Monoclinic Sc6Ge2PTe3 from first principles

The starting structure is a calculated one from the Alexandria database (agm004622948).

We optimised the atoms and lattice with plane-wave r2SCAN in our DFT code, keeping the symmetry. We then ran the hybrid HSE06 (our DFT code) on the result. For comparison we relaxed it with PBEsol (our DFT code) and the machine-learned potential PET-OMAD-S.

Computing times, on virtual CPUs of a shared AMD EPYC server
Method | k-points | One run
r2SCAN (our DFT code) | 6×6×5 | 89 s on 2 CPUs
r2SCAN (VASP) | 6×6×5 | not given
PBEsol (our DFT code) | 6×6×5 | 90 s on 1 CPU
r2SCAN+D3(BJ)-ATM+SOC (our DFT code) | 6×6×5 | 2.4 min on 4 CPUs
HSE06 (our DFT code) | 6×6×5 | 2.1 min on 8 CPUs
HISS (our DFT code) | 6×6×5 | 95 s on 8 CPUs
PET-OMAD-S | n/a | under 1 s on 1 CPU
One run is the wall time to compute the 12-atom cell from scratch, at fixed geometry with those k-points, plus any analysis of its bands, orbitals and charges, which differs between methods.

The formation energy's elemental references include orthorhombic P. HSE06 tends to make a metal's bands too wide and its moments too large, so a GGA is often nearer to measurement. The density of states is a broadened average over interpolated bands, and can be 20% or more from the value at the Fermi level itself.

The crystal is monoclinic, C2/m (No. 12), with a = 6.894 Å, b = 11.938 Å, c = 7.054 Å, β = 109.0°. Its sites are P 2a (0, 0, 0); Sc 4i (0.741, 0, 0.215), 8j (0.236, 0.1651, 0.214); Ge 4g (0, 0.3334, 0); Te 2d (0, 1/2, 1/2), 4h (0, 0.1676, 1/2).

Property | Method and value
Formation energy (eV/atom) | r2SCAN gives −1.341, PBEsol gives −1.207, PET-OMAD-S gives −1.223
Volume per atom (Å³) | r2SCAN gives 22.88, PBEsol gives 21.98, PET-OMAD-S gives 22.06
Bulk modulus (GPa) | PBEsol gives 78, PET-OMAD-S gives 75
Density of states within 0.4 eV of E_F (states/eV per atom) | r2SCAN gives 0.27, HSE06 gives 0.22, PBEsol gives 0.29
Shear modulus (GPa) | PBEsol gives 48, PET-OMAD-S gives 52
Debye temperature from elasticity (K) | PBEsol gives 358, PET-OMAD-S gives 372
Highest phonon at Γ (cm⁻¹) | PBEsol gives 303, PET-OMAD-S gives 297

It has no band gap in r2SCAN, and the states at the Fermi level are mainly Sc d. It has none in HSE06 or HISS either.

At 0 K, PBEsol finds no imaginary vibration at the zone centre.